Relaxed structures: NbWMoCo5

One point defect at a time was put into NbWMoCo5: Co vacancy (site 1 of 3); Nb vacancy; Mo vacancy. The perfect cell has 32 atoms. Its lattice was held, and the atoms relaxed.

A neutral Co vacancy (site 1 of 3) in NbWMoCo5 (Amm2), 32-atom cell, spin-polarized, relaxed in PBEsol:
31
Lattice="-4.1721 5.19 0 4.1721 5.19 0 0 0 -8.982" pbc="T T T"
Co 0 6.402 -8.373
Co 0 9.19 -8.274
Co 0 1.331 -8.183
Co 0 3.911 -8.193
Co -2.073 5.204 -7.566
Co 2.073 5.204 -7.566
Nb -1.818 7.776 -7.501
Nb 1.818 7.776 -7.501
W 0 5.432 -6.106
Mo 0 2.63 -6.035
W 0 10.367 -6.037
Co -1.95 3.924 -5.332
Co 1.95 3.924 -5.332
Co -2.063 6.509 -5.227
Co 2.063 6.509 -5.227
Mo 0 8.155 -4.767
Co 0 1.368 -3.814
Co 0 3.758 -3.766
Co 0 6.179 -3.641
Nb -2.365 4.967 -3.174
Nb 2.365 4.967 -3.174
Co -2.062 7.662 -3.092
Co 2.062 7.662 -3.092
W 0 7.908 -1.669
W 0 2.623 -1.561
Mo 0 5.224 -1.479
Mo 0 0.086 -1.294
Co -2.06 6.514 -0.777
Co 2.06 6.514 -0.777
Co -2.038 3.875 -0.736
Co 2.038 3.875 -0.736

A neutral Co vacancy (site 1 of 3) in NbWMoCo5 (Amm2), 32-atom cell, spin-polarized, relaxed in r2SCAN (doubtful):
31
Lattice="-4.2368 5.2577 0 4.2368 5.2577 0 0 0 -9.0088" pbc="T T T"
Co 0 6.519 -8.396
Co 0 9.277 -8.296
Co 0 1.454 -8.199
Co 0 3.945 -8.206
Co -2.126 5.273 -7.631
Co 2.126 5.273 -7.631
Nb -1.827 7.872 -7.512
Nb 1.827 7.872 -7.512
W 0 5.542 -6.135
W 0 10.468 -6.055
Mo 0 2.642 -5.951
Co -2.009 3.974 -5.373
Co 2.009 3.974 -5.373
Co -2.077 6.58 -5.251
Co 2.077 6.58 -5.251
Mo 0 8.25 -4.784
Co 0 1.323 -3.8
Co 0 3.822 -3.795
Co 0 6.235 -3.64
Nb -2.377 5.04 -3.166
Nb 2.377 5.04 -3.166
Co -2.106 7.767 -3.126
Co 2.106 7.767 -3.126
W 0 8.009 -1.695
W 0 2.68 -1.59
Mo 0 5.297 -1.422
Mo 0 0.111 -1.219
Co -2.093 3.916 -0.772
Co 2.093 3.916 -0.772
Co -2.1 6.595 -0.787
Co 2.1 6.595 -0.787

A neutral Nb vacancy in NbWMoCo5 (Amm2), 32-atom cell, spin-polarized, relaxed in PBEsol:
{"group": "Cmm2", "cell": {"a": 8.344, "b": 10.38, "c": 8.982}, "sites": [["Co", "2a", 0, 0, 0.8384], ["Co", "2b", 0, 0.5, 0.8364], ["Co", "4e", 0, 0.1186, 0.0861], ["Co", "4e", 0, 0.1256, 0.5797], ["Co", "4e", 0, 0.255, 0.3356], ["Co", "4e", 0, 0.3742, 0.0773], ["Co", "4e", 0, 0.3769, 0.5724], ["Co", "8f", 0.2484, 0.3726, 0.4107], ["Co", "8f", 0.2491, 0.117, 0.9181], ["Mo", "4c", 0.25, 0.25, 0.6523], ["Mo", "4d", 0.2215, 0.5, 0.1774], ["Nb", "2a", 0, 0, 0.3428], ["Nb", "4e", 0, 0.2489, 0.8462], ["W", "4c", 0.25, 0.25, 0.1645], ["W", "4d", 0.2497, 0, 0.6681]]}

A neutral Nb vacancy in NbWMoCo5 (Amm2), 32-atom cell, spin-polarized, relaxed in r2SCAN (doubtful):
{"group": "Cmm2", "cell": {"a": 8.474, "b": 10.515, "c": 9.009}, "sites": [["Co", "2a", 0, 0, 0.8363], ["Co", "2b", 0, 0.5, 0.8361], ["Co", "4e", 0, 0.1168, 0.0873], ["Co", "4e", 0, 0.128, 0.58], ["Co", "4e", 0, 0.2604, 0.3406], ["Co", "4e", 0, 0.3705, 0.0801], ["Co", "4e", 0, 0.3808, 0.5675], ["Co", "8f", 0.244, 0.3764, 0.411], ["Co", "8f", 0.2479, 0.1194, 0.9186], ["Mo", "4c", 0.25, 0.25, 0.6511], ["Mo", "4d", 0.2198, 0.5, 0.1662], ["Nb", "2a", 0, 0, 0.3456], ["Nb", "4e", 0, 0.2474, 0.8505], ["W", "4c", 0.25, 0.25, 0.1648], ["W", "4d", 0.2446, 0, 0.6699]]}

A neutral Mo vacancy in NbWMoCo5 (Amm2), 32-atom cell, spin-polarized, relaxed in PBEsol:
{"group": "Cmm2", "cell": {"a": 8.344, "b": 10.38, "c": 8.982}, "sites": [["Co", "4c", 0.25, 0.25, 0.3348], ["Co", "4d", 0.2484, 0, 0.8397], ["Co", "4e", 0, 0.1146, 0.9248], ["Co", "4e", 0, 0.1378, 0.4195], ["Co", "4e", 0, 0.3752, 0.4077], ["Co", "4e", 0, 0.3822, 0.918], ["Co", "8f", 0.2485, 0.3756, 0.5784], ["Co", "8f", 0.25, 0.3789, 0.0838], ["Mo", "2b", 0, 0.5, 0.1699], ["Mo", "4e", 0, 0.2507, 0.6577], ["Nb", "4c", 0.25, 0.25, 0.85], ["Nb", "4d", 0.2185, 0, 0.33], ["W", "2a", 0, 0, 0.6696], ["W", "2b", 0, 0.5, 0.6689], ["W", "4e", 0, 0.2407, 0.163]]}

A neutral Mo vacancy in NbWMoCo5 (Amm2), 32-atom cell, spin-polarized, relaxed in r2SCAN (doubtful):
{"group": "Cmm2", "cell": {"a": 8.474, "b": 10.515, "c": 9.009}, "sites": [["Co", "4c", 0.25, 0.25, 0.3406], ["Co", "4d", 0.2467, 0.5, 0.8373], ["Co", "4e", 0, 0.1151, 0.9297], ["Co", "4e", 0, 0.1322, 0.4172], ["Co", "4e", 0, 0.3725, 0.4023], ["Co", "4e", 0, 0.3768, 0.9163], ["Co", "8f", 0.2449, 0.1197, 0.0839], ["Co", "8f", 0.2491, 0.1244, 0.5803], ["Mo", "2b", 0, 0.5, 0.1551], ["Mo", "4e", 0, 0.2528, 0.6515], ["Nb", "4c", 0.25, 0.25, 0.8484], ["Nb", "4d", 0.2284, 0, 0.3402], ["W", "2a", 0, 0, 0.669], ["W", "2b", 0, 0.5, 0.6663], ["W", "4e", 0, 0.2376, 0.1667]]}
